Relaxed structures: Ti2TaBi

In Ti2TaBi, every Bi atom was replaced by Sb or Pb. Each began in the structure of Ti2TaBi, and the atoms and the lattice relaxed within its symmetry.

Ti2TaBi (P4/mmm), relaxed in LDA (ABINIT):
{"group": "P4/mmm", "cell": {"a": 3.435, "c": 6.042}, "sites": [["Bi", "1d", 0.5, 0.5, 0.5], ["Ta", "1c", 0.5, 0.5, 0], ["Ti", "2g", 0, 0, 0.2338]]}

Ti2TaBi (P4/mmm), relaxed in TPSS (VASP):
{"group": "P4/mmm", "cell": {"a": 3.489, "c": 6.151}, "sites": [["Bi", "1d", 0.5, 0.5, 0.5], ["Ta", "1c", 0.5, 0.5, 0], ["Ti", "2g", 0, 0, 0.2342]]}

Ti2TaBi (P4/mmm), relaxed in TM (VASP):
{"group": "P4/mmm", "cell": {"a": 3.483, "c": 6.114}, "sites": [["Bi", "1d", 0.5, 0.5, 0.5], ["Ta", "1c", 0.5, 0.5, 0], ["Ti", "2g", 0, 0, 0.2372]]}

Ti2TaSb (P4/mmm), relaxed in LDA (ABINIT):
{"group": "P4/mmm", "cell": {"a": 3.4, "c": 5.89}, "sites": [["Sb", "1d", 0.5, 0.5, 0.5], ["Ta", "1c", 0.5, 0.5, 0], ["Ti", "2g", 0, 0, 0.2446]]}

Ti2TaSb (P4/mmm), relaxed in TPSS (VASP):
{"group": "P4/mmm", "cell": {"a": 3.449, "c": 5.989}, "sites": [["Sb", "1d", 0.5, 0.5, 0.5], ["Ta", "1c", 0.5, 0.5, 0], ["Ti", "2g", 0, 0, 0.2456]]}

Ti2TaSb (P4/mmm), relaxed in TM (VASP):
{"group": "P4/mmm", "cell": {"a": 3.442, "c": 5.973}, "sites": [["Sb", "1d", 0.5, 0.5, 0.5], ["Ta", "1c", 0.5, 0.5, 0], ["Ti", "2g", 0, 0, 0.2477]]}

Ti2TaPb (P4/mmm), relaxed in PBEsol (VASP):
{"group": "P4/mmm", "cell": {"a": 3.415, "c": 6.247}, "sites": [["Pb", "1d", 0.5, 0.5, 0.5], ["Ta", "1c", 0.5, 0.5, 0], ["Ti", "2g", 0, 0, 0.2295]]}

Ti2TaPb (P4/mmm), relaxed in LDA (ABINIT):
{"group": "P4/mmm", "cell": {"a": 3.379, "c": 6.186}, "sites": [["Pb", "1d", 0.5, 0.5, 0.5], ["Ta", "1c", 0.5, 0.5, 0], ["Ti", "2g", 0, 0, 0.2289]]}

Ti2TaPb (P4/mmm), relaxed in TPSS (VASP):
{"group": "P4/mmm", "cell": {"a": 3.434, "c": 6.303}, "sites": [["Pb", "1d", 0.5, 0.5, 0.5], ["Ta", "1c", 0.5, 0.5, 0], ["Ti", "2g", 0, 0, 0.2292]]}

Ti2TaPb (P4/mmm), relaxed in TM (VASP):
{"group": "P4/mmm", "cell": {"a": 3.432, "c": 6.264}, "sites": [["Pb", "1d", 0.5, 0.5, 0.5], ["Ta", "1c", 0.5, 0.5, 0], ["Ti", "2g", 0, 0, 0.2315]]}

Ti2TaSb (P4/mmm), held on the lattice of Ti2TaBi, relaxed in r2SCAN (VASP):
{"group": "P4/mmm", "cell": {"a": 3.505, "c": 6.134}, "sites": [["Sb", "1d", 0.5, 0.5, 0.5], ["Ta", "1c", 0.5, 0.5, 0], ["Ti", "2g", 0, 0, 0.2448]]}

Ti2TaSb (P4/mmm), held on the lattice of Ti2TaBi, relaxed in PBEsol (VASP):
{"group": "P4/mmm", "cell": {"a": 3.469, "c": 6.096}, "sites": [["Sb", "1d", 0.5, 0.5, 0.5], ["Ta", "1c", 0.5, 0.5, 0], ["Ti", "2g", 0, 0, 0.2439]]}

Ti2TaSb (P4/mmm), held on the lattice of Ti2TaBi, relaxed in LDA (ABINIT):
{"group": "P4/mmm", "cell": {"a": 3.435, "c": 6.042}, "sites": [["Sb", "1d", 0.5, 0.5, 0.5], ["Ta", "1c", 0.5, 0.5, 0], ["Ti", "2g", 0, 0, 0.2432]]}

Ti2TaSb (P4/mmm), held on the lattice of Ti2TaBi, relaxed in TPSS (VASP):
{"group": "P4/mmm", "cell": {"a": 3.489, "c": 6.151}, "sites": [["Sb", "1d", 0.5, 0.5, 0.5], ["Ta", "1c", 0.5, 0.5, 0], ["Ti", "2g", 0, 0, 0.244]]}

Ti2TaSb (P4/mmm), held on the lattice of Ti2TaBi, relaxed in TM (VASP):
{"group": "P4/mmm", "cell": {"a": 3.482, "c": 6.111}, "sites": [["Sb", "1d", 0.5, 0.5, 0.5], ["Ta", "1c", 0.5, 0.5, 0], ["Ti", "2g", 0, 0, 0.2466]]}
